Crystal record: PtAu4Ag (Cmc21)

The starting structure is a calculated one from the Alexandria database (agm003733982).

Our DFT code relaxed the cell in r2SCAN, with our DFT code's soft PAW datasets, plane waves to 500 eV, Gaussian smearing of 0.1 eV. A copy was also relaxed with PBEsol (our DFT code) and the machine-learned potential PET-OMAD-S.

Computing times, on virtual CPUs of a shared AMD EPYC server
Method | k-points | One run
r2SCAN (our DFT code) | 11×11×4 | 3.5 min on 2 CPUs
r2SCAN (VASP) | 11×11×4 | not given
PBEsol (our DFT code) | 11×11×4 | 2.1 min on 2 CPUs
HSE06 (our DFT code) | 10×10×4 | 2.4 min on 16 CPUs
PET-OMAD-S | n/a | under 1 s on 1 CPU
One run is the wall time to compute the 12-atom cell from scratch, at fixed geometry with those k-points, plus any analysis of its bands, orbitals and charges, which differs between methods.

The density of states is a broadened average over interpolated bands, and can be 20% or more from the value at the Fermi level itself. The k-mesh alone can make changes of about 3% in the density of states, so its trend here is hardly resolved.

{"space_group": "Cmc21 (No. 36)", "abc_angstrom": [2.877, 14.867, 9.572], "angles": [90, 90, 90], "sites": [["Ag", "4a", 0, 0.7212, 0.2484], ["Pt", "4a", 0, 0.1649, 0.0001], ["Au", "4a", 0, 0.0566, 0.2494], ["Au", "4a", 0, 0.1708, 0.5008], ["Au", "4a", 0, 0.3869, 0.2549], ["Au", "4a", 0, 0.4987, 0.0011]]}

At 0 K, PBEsol finds no imaginary vibration at the zone centre.

Formation energy (eV/atom): r2SCAN gives −0.015, PBEsol gives −0.001, PET-OMAD-S gives 0.008
Volume per atom (Å³): r2SCAN gives 17.06, PBEsol gives 16.57, PET-OMAD-S gives 16.50
Bulk modulus (GPa): PBEsol gives 180, PET-OMAD-S gives 169
Density of states within 0.4 eV of E_F (states/eV per atom): r2SCAN gives 0.32, PBEsol gives 0.35
Shear modulus (GPa): PBEsol gives 37, PET-OMAD-S gives 33
Debye temperature from elasticity (K): PBEsol gives 189, PET-OMAD-S gives 179
Highest phonon at Γ (cm⁻¹): PBEsol gives 169, PET-OMAD-S gives 165

It has no band gap in r2SCAN. It has none in HSE06 either.